Relaxed structures: Au3NbSeTe3

In Au3NbSeTe3, every Nb atom was replaced by Sb or Ta. Each began in the structure of Au3NbSeTe3, and the atoms and the lattice relaxed within its symmetry.

Au3NbSeTe3 (R3m), relaxed in vdW-DF3-opt1 (Quantum ESPRESSO):
{"group": "R3m", "cell": {"a": 8.596, "c": 10.914}, "sites": [["Au", "9b", 0.1682, 0.3365, 0.001], ["Nb", "3a", 0, 0, 0.1668], ["Se", "3a", 0, 0, 0.9395], ["Te", "9b", 0.1748, 0.3495, 0.2494]]}

Au3NbSeTe3 (R3m), relaxed in LDA (GPAW):
{"group": "R3m", "cell": {"a": 8.478, "c": 10.776}, "sites": [["Au", "9b", 0.1687, 0.3373, 0.0017], ["Nb", "3a", 0, 0, 0.1663], ["Se", "3a", 0, 0, 0.9383], ["Te", "9b", 0.1746, 0.3491, 0.2493]]}

Au3NbSeTe3 (R3m), relaxed in r2SCAN+D3(BJ) (our DFT code):
{"group": "R3m", "cell": {"a": 8.612, "c": 10.888}, "sites": [["Au", "9b", 0.1686, 0.3372, 0.0012], ["Nb", "3a", 0, 0, 0.1664], ["Se", "3a", 0, 0, 0.939], ["Te", "9b", 0.1734, 0.3469, 0.2495]]}

Au3NbSeTe3 (R3m), relaxed in r2SCAN0 (VASP):
{"group": "R3m", "cell": {"a": 8.679, "c": 10.991}, "sites": [["Au", "9b", 0.1687, 0.3375, 0.0013], ["Nb", "3a", 0, 0, 0.1664], ["Se", "3a", 0, 0, 0.9443], ["Te", "9b", 0.1697, 0.3394, 0.2476]]}

Au3NbSeTe3 (R3m), relaxed in optB88-vdW (CP2K):
{"group": "R3m", "cell": {"a": 8.754, "c": 11.084}, "sites": [["Au", "9b", 0.1681, 0.3361, 0.0005], ["Nb", "3a", 0, 0, 0.1672], ["Se", "3a", 0, 0, 0.9401], ["Te", "9b", 0.1745, 0.3489, 0.2495]]}

Au3SbSeTe3 (R3m), relaxed in PBEsol (our DFT code):
{"group": "R3m", "cell": {"a": 8.345, "c": 10.038}, "sites": [["Au", "9b", 0.0096, 0.5048, 0.6675], ["Sb", "3a", 0, 0, 0.1732], ["Se", "3a", 0, 0, 0.8729], ["Te", "9b", 0.2043, 0.4085, 0.2696]]}

Au3SbSeTe3 (R3m), relaxed in vdW-DF3-opt1 (Quantum ESPRESSO):
{"group": "R3m", "cell": {"a": 8.407, "c": 10.113}, "sites": [["Au", "9b", 0.0146, 0.5073, 0.6681], ["Sb", "3a", 0, 0, 0.1773], ["Se", "3a", 0, 0, 0.8738], ["Te", "9b", 0.2048, 0.4096, 0.2674]]}

Au3SbSeTe3 (R3m), relaxed in LDA (GPAW):
{"group": "R3m", "cell": {"a": 8.27, "c": 9.939}, "sites": [["Au", "9b", 0.0058, 0.5029, 0.6673], ["Sb", "3a", 0, 0, 0.1694], ["Se", "3a", 0, 0, 0.8696], ["Te", "9b", 0.2042, 0.4084, 0.2722]]}

Au3SbSeTe3 (R3m), relaxed in r2SCAN+D3(BJ) (our DFT code):
{"group": "R3m", "cell": {"a": 8.37, "c": 10.218}, "sites": [["Au", "9b", 0.0206, 0.5103, 0.6711], ["Sb", "3a", 0, 0, 0.1807], ["Se", "3a", 0, 0, 0.875], ["Te", "9b", 0.2042, 0.4083, 0.2628]]}

Au3SbSeTe3 (R3m), relaxed in HSE06 (VASP):
{"group": "R3m", "cell": {"a": 8.384, "c": 10.464}, "sites": [["Au", "9b", 0.0356, 0.5178, 0.676], ["Sb", "3a", 0, 0, 0.1922], ["Se", "3a", 0, 0, 0.8773], ["Te", "9b", 0.2053, 0.4106, 0.2533]]}

Au3SbSeTe3 (R3m), relaxed in optB88-vdW (CP2K):
{"group": "R3m", "cell": {"a": 8.616, "c": 10.382}, "sites": [["Au", "9b", 0.0116, 0.5058, 0.6678], ["Sb", "3a", 0, 0, 0.1724], ["Se", "3a", 0, 0, 0.878], ["Te", "9b", 0.2015, 0.4031, 0.2679]]}

Au3TaSeTe3 (R3m), relaxed in PBEsol (our DFT code):
{"group": "R3m", "cell": {"a": 8.583, "c": 10.942}, "sites": [["Au", "9b", 0.1689, 0.3378, 0.0013], ["Se", "3a", 0, 0, 0.9423], ["Ta", "3a", 0, 0, 0.1672], ["Te", "9b", 0.1734, 0.3469, 0.248]]}

Au3TaSeTe3 (R3m), relaxed in vdW-DF3-opt1 (Quantum ESPRESSO):
{"group": "R3m", "cell": {"a": 8.606, "c": 10.949}, "sites": [["Au", "9b", 0.1692, 0.3384, 0.0006], ["Se", "3a", 0, 0, 0.9424], ["Ta", "3a", 0, 0, 0.1678], ["Te", "9b", 0.1748, 0.3497, 0.2486]]}

Au3TaSeTe3 (R3m), relaxed in LDA (GPAW):
{"group": "R3m", "cell": {"a": 8.488, "c": 10.801}, "sites": [["Au", "9b", 0.1693, 0.3385, 0.0015], ["Se", "3a", 0, 0, 0.94], ["Ta", "3a", 0, 0, 0.167], ["Te", "9b", 0.1746, 0.3491, 0.2487]]}

Au3TaSeTe3 (R3m), relaxed in r2SCAN+D3(BJ) (our DFT code):
{"group": "R3m", "cell": {"a": 8.62, "c": 10.917}, "sites": [["Au", "9b", 0.1695, 0.339, 0.0008], ["Se", "3a", 0, 0, 0.9417], ["Ta", "3a", 0, 0, 0.1673], ["Te", "9b", 0.1734, 0.3468, 0.2487]]}

Au3TaSeTe3 (R3m), relaxed in HSE06 (VASP):
{"group": "R3m", "cell": {"a": 8.752, "c": 11.106}, "sites": [["Au", "9b", 0.1692, 0.3385, 0.0011], ["Se", "3a", 0, 0, 0.9472], ["Ta", "3a", 0, 0, 0.167], ["Te", "9b", 0.1687, 0.3374, 0.2466]]}

Au3TaSeTe3 (R3m), relaxed in r2SCAN0 (VASP):
{"group": "R3m", "cell": {"a": 8.693, "c": 11.023}, "sites": [["Au", "9b", 0.1696, 0.3391, 0.001], ["Se", "3a", 0, 0, 0.9464], ["Ta", "3a", 0, 0, 0.1672], ["Te", "9b", 0.1697, 0.3393, 0.247]]}

Au3TaSeTe3 (R3m), relaxed in optB88-vdW (CP2K):
{"group": "R3m", "cell": {"a": 8.759, "c": 11.127}, "sites": [["Au", "9b", 0.1696, 0.3393, 0.9996], ["Se", "3a", 0, 0, 0.9452], ["Ta", "3a", 0, 0, 0.169], ["Te", "9b", 0.1746, 0.3493, 0.2482]]}
